Relaxed structures: MgSiAs2

In MgSiAs2, every Mg atom was replaced by Ca, Sn or Pb. Each began in the structure of MgSiAs2, and the atoms and the lattice relaxed within its symmetry.

MgSiAs2 (I-42d), relaxed in AM05 (VASP):
{"group": "I-42d", "cell": {"a": 5.941, "c": 10.642}, "sites": [["As", "8d", 0.2132, 0.75, 0.625], ["Mg", "4a", 0, 0, 0], ["Si", "4b", 0, 0, 0.5]]}

MgSiAs2 (I-42d), relaxed in TPSS (VASP):
{"group": "I-42d", "cell": {"a": 5.969, "c": 10.687}, "sites": [["As", "8d", 0.2129, 0.75, 0.625], ["Mg", "4a", 0, 0, 0], ["Si", "4b", 0, 0, 0.5]]}

MgSiAs2 (I-42d), relaxed in MS-B86bl (VASP):
{"group": "I-42d", "cell": {"a": 5.961, "c": 10.773}, "sites": [["As", "8d", 0.2121, 0.75, 0.625], ["Mg", "4a", 0, 0, 0], ["Si", "4b", 0, 0, 0.5]]}

MgSiAs2 (I-42d), relaxed in PBEsol0 (VASP):
{"group": "I-42d", "cell": {"a": 5.885, "c": 10.559}, "sites": [["As", "8d", 0.2126, 0.75, 0.625], ["Mg", "4a", 0, 0, 0], ["Si", "4b", 0, 0, 0.5]]}

CaSiAs2 (I-42d), unstable to distortion according to a learned potential, relaxed in r2SCAN (our DFT code):
{"group": "I-42d", "cell": {"a": 6.818, "c": 8.309}, "sites": [["As", "8d", 0.178, 0.75, 0.625], ["Ca", "4a", 0, 0, 0], ["Si", "4b", 0, 0, 0.5]]}

CaSiAs2 (I-42d), unstable to distortion according to a learned potential, relaxed in AM05 (VASP):
{"group": "I-42d", "cell": {"a": 6.849, "c": 8.042}, "sites": [["As", "8d", 0.1798, 0.75, 0.625], ["Ca", "4a", 0, 0, 0], ["Si", "4b", 0, 0, 0.5]]}

CaSiAs2 (I-42d), unstable to distortion according to a learned potential, relaxed in TPSS (VASP):
{"group": "I-42d", "cell": {"a": 6.896, "c": 8.108}, "sites": [["As", "8d", 0.1782, 0.75, 0.625], ["Ca", "4a", 0, 0, 0], ["Si", "4b", 0, 0, 0.5]]}

CaSiAs2 (I-42d), unstable to distortion according to a learned potential, relaxed in MS-B86bl (VASP):
{"group": "I-42d", "cell": {"a": 6.887, "c": 8.386}, "sites": [["As", "8d", 0.1751, 0.75, 0.625], ["Ca", "4a", 0, 0, 0], ["Si", "4b", 0, 0, 0.5]]}

CaSiAs2 (I-42d), unstable to distortion according to a learned potential, relaxed in PBEsol0 (VASP):
{"group": "I-42d", "cell": {"a": 6.788, "c": 8.124}, "sites": [["As", "8d", 0.1779, 0.75, 0.625], ["Ca", "4a", 0, 0, 0], ["Si", "4b", 0, 0, 0.5]]}

SnSiAs2 (I-42d), unstable to distortion according to a learned potential, relaxed in TPSS (VASP):
{"group": "I-42d", "cell": {"a": 6.916, "c": 7.975}, "sites": [["As", "8d", 0.1844, 0.75, 0.625], ["Si", "4b", 0, 0, 0.5], ["Sn", "4a", 0, 0, 0]]}

SnSiAs2 (I-42d), unstable to distortion according to a learned potential, relaxed in MS-B86bl (VASP):
{"group": "I-42d", "cell": {"a": 6.85, "c": 8.203}, "sites": [["As", "8d", 0.1854, 0.75, 0.625], ["Si", "4b", 0, 0, 0.5], ["Sn", "4a", 0, 0, 0]]}

SnSiAs2 (I-42d), unstable to distortion according to a learned potential, relaxed in HSE06 (our DFT code):
{"group": "I-42d", "cell": {"a": 6.832, "c": 8.224}, "sites": [["As", "8d", 0.1833, 0.75, 0.625], ["Si", "4b", 0, 0, 0.5], ["Sn", "4a", 0, 0, 0]]}

SnSiAs2 (I-42d), unstable to distortion according to a learned potential, relaxed in LDA (CP2K):
{"group": "I-42d", "cell": {"a": 6.77, "c": 7.939}, "sites": [["As", "8d", 0.1908, 0.75, 0.625], ["Si", "4b", 0, 0, 0.5], ["Sn", "4a", 0, 0, 0]]}

PbSiAs2 (I-42d), unstable to distortion according to a learned potential, relaxed in PBEsol (our DFT code):
{"group": "I-42d", "cell": {"a": 6.959, "c": 7.98}, "sites": [["As", "8d", 0.1758, 0.75, 0.625], ["Pb", "4a", 0, 0, 0], ["Si", "4b", 0, 0, 0.5]]}

PbSiAs2 (I-42d), unstable to distortion according to a learned potential, relaxed in TPSS (VASP):
{"group": "I-42d", "cell": {"a": 7.034, "c": 8.02}, "sites": [["As", "8d", 0.1726, 0.75, 0.625], ["Pb", "4a", 0, 0, 0], ["Si", "4b", 0, 0, 0.5]]}

PbSiAs2 (I-42d), unstable to distortion according to a learned potential, relaxed in MS-B86bl (VASP):
{"group": "I-42d", "cell": {"a": 6.951, "c": 8.363}, "sites": [["As", "8d", 0.1738, 0.75, 0.625], ["Pb", "4a", 0, 0, 0], ["Si", "4b", 0, 0, 0.5]]}

PbSiAs2 (I-42d), unstable to distortion according to a learned potential, relaxed in HSE06 (our DFT code):
{"group": "I-42d", "cell": {"a": 6.937, "c": 8.307}, "sites": [["As", "8d", 0.1721, 0.75, 0.625], ["Pb", "4a", 0, 0, 0], ["Si", "4b", 0, 0, 0.5]]}

PbSiAs2 (I-42d), unstable to distortion according to a learned potential, relaxed in LDA (CP2K):
{"group": "I-42d", "cell": {"a": 6.857, "c": 7.985}, "sites": [["As", "8d", 0.1804, 0.75, 0.625], ["Pb", "4a", 0, 0, 0], ["Si", "4b", 0, 0, 0.5]]}
